Relaxed structures: YVS6

Sheets with different numbers of (001) layers were taken from layered YVS6, stacked as in the bulk. Indices refer to the conventional cell of the ordered crystal (Pm). Each sheet stands free in vacuum, and its atoms and in-plane lattice relaxed.

A sheet of YVS6 (Pm), 1 layer, relaxed in rev-vdW-DF2 (Quantum ESPRESSO):
8
Lattice="3.3975 0 0 0 5.1009 0 0 0 19.3272" pbc="T T F"
S 0 0.821 6.508
S 0 2.846 6.51
V 1.699 1.832 7.98
S 1.699 4.389 8.735
S 0 1.836 9.688
Y 0 4.383 10.808
S 1.699 3.218 12.633
S 1.699 0.17 12.833

A sheet of YVS6 (Pm), 2 layers, relaxed in rev-vdW-DF2 (Quantum ESPRESSO):
16
Lattice="3.4077 0 0 0 5.0893 0 0 0 28.4662" pbc="T T F"
S 0 0.88 6.475
S 0 2.905 6.477
V 1.704 1.89 7.947
S 1.704 4.442 8.708
S 0 1.894 9.651
Y 0 4.434 10.776
S 1.704 3.239 12.567
S 1.704 0.213 12.804
S 0 1.818 15.675
S 0 3.84 15.705
V 1.704 2.817 17.15
S 1.704 0.285 17.908
S 0 2.821 18.864
Y 0 0.273 19.985
S 1.704 4.19 21.799
S 1.704 1.152 22.01
